Relaxed structures: RuAs2

Films of RuAs2 with (100) faces were cut to different thicknesses. Each has the bulk's composition, and bare surfaces. The in-plane lattice was held at the bulk's, and all atoms relaxed.

RuAs2 (Pnnm), relaxed in PBE (CP2K):
{"group": "Pnnm", "cell": {"a": 5.505, "b": 6.264, "c": 3.023}, "sites": [["As", "4g", 0.1704, 0.3652, 0], ["Ru", "2a", 0, 0, 0]]}

The (100) surface of RuAs2 (Pnnm), 5.4 Å film, relaxed in PBEsol (VASP):
6
Lattice="6.171 0 0 0 2.9667 0 0 0 17.571" pbc="T T F"
As 2.187 0 6.54
Ru 0.057 0 7.522
As 3.927 0 8.365
As 0.842 1.483 9.206
Ru 3.142 1.483 10.049
As 5.273 1.483 11.031

The (100) surface of RuAs2 (Pnnm), 5.4 Å film, relaxed in PBE (CP2K):
6
Lattice="6.2636 0 0 0 3.0229 0 0 0 17.571" pbc="T T F"
As 2.216 0 6.497
Ru 0.066 0 7.509
As 3.981 0 8.351
As 0.849 1.511 9.22
Ru 3.198 1.511 10.062
As 5.348 1.511 11.073

The (100) surface of RuAs2 (Pnnm), 8.1 Å film, relaxed in PBEsol (VASP):
9
Lattice="6.171 0 0 0 2.9667 0 0 0 20.2865" pbc="T T F"
As 2.157 0 6.492
Ru 0.034 0 7.537
As 3.884 0 8.326
As 0.854 1.483 9.185
Ru 3.086 1.483 10.143
As 5.317 1.483 11.101
As 2.287 0 11.961
Ru 6.137 0 12.75
As 4.014 0 13.794

The (100) surface of RuAs2 (Pnnm), 8.1 Å film, relaxed in PBE (CP2K):
9
Lattice="6.2636 0 0 0 3.0229 0 0 0 20.2865" pbc="T T F"
As 2.187 0 6.429
Ru 0.045 0 7.511
As 3.927 0 8.291
As 0.867 1.511 9.178
Ru 3.132 1.511 10.143
As 5.397 1.511 11.108
As 2.336 0 11.996
Ru 6.219 0 12.775
As 4.076 0 13.858

The (100) surface of RuAs2 (Pnnm), 10.9 Å film, relaxed in PBEsol (VASP):
12
Lattice="6.171 0 0 0 2.9667 0 0 0 23.0021" pbc="T T F"
As 2.18 0 6.505
Ru 0.057 0 7.52
As 3.915 0 8.343
As 0.849 1.483 9.183
Ru 3.091 1.483 10.167
As 5.335 1.483 11.066
As 2.249 0 11.936
Ru 0.006 0 12.835
As 3.935 0 13.819
As 0.829 1.483 14.66
Ru 3.143 1.483 15.482
As 5.266 1.483 16.497

The (100) surface of RuAs2 (Pnnm), 10.9 Å film, relaxed in PBE (CP2K):
12
Lattice="6.2636 0 0 0 3.0229 0 0 0 23.0021" pbc="T T F"
As 2.211 0 6.429
Ru 0.066 0 7.47
As 3.964 0 8.293
As 0.862 1.511 9.155
Ru 3.139 1.511 10.151
As 5.418 1.511 11.058
As 2.287 0 11.944
Ru 0.007 0 12.852
As 3.993 0 13.847
As 0.832 1.511 14.709
Ru 3.197 1.511 15.532
As 5.343 1.511 16.574

The (100) surface of RuAs2 (Pnnm), 13.6 Å film, relaxed in PBEsol (VASP):
15
Lattice="6.171 0 0 0 2.9667 0 0 0 25.7177" pbc="T T F"
As 2.159 0 6.496
Ru 0.04 0 7.53
As 3.895 0 8.33
As 0.832 1.483 9.19
Ru 3.075 1.483 10.157
As 5.311 1.483 11.077
As 2.258 0 11.934
Ru 0 0 12.859
As 3.913 0 13.783
As 0.86 1.483 14.64
Ru 3.096 1.483 15.561
As 5.339 1.483 16.527
As 2.276 0 17.388
Ru 6.131 0 18.188
As 4.012 0 19.222

The (100) surface of RuAs2 (Pnnm), 13.6 Å film, relaxed in PBE (CP2K):
15
Lattice="6.2636 0 0 0 3.0229 0 0 0 25.7177" pbc="T T F"
As 2.188 0 6.402
Ru 0.047 0 7.465
As 3.942 0 8.261
As 0.844 1.511 9.146
Ru 3.122 1.511 10.122
As 5.394 1.511 11.051
As 2.295 0 11.924
Ru 0 0 12.859
As 3.969 0 13.794
As 0.87 1.511 14.667
Ru 3.142 1.511 15.596
As 5.419 1.511 16.572
As 2.322 0 17.457
Ru 6.217 0 18.253
As 4.076 0 19.316
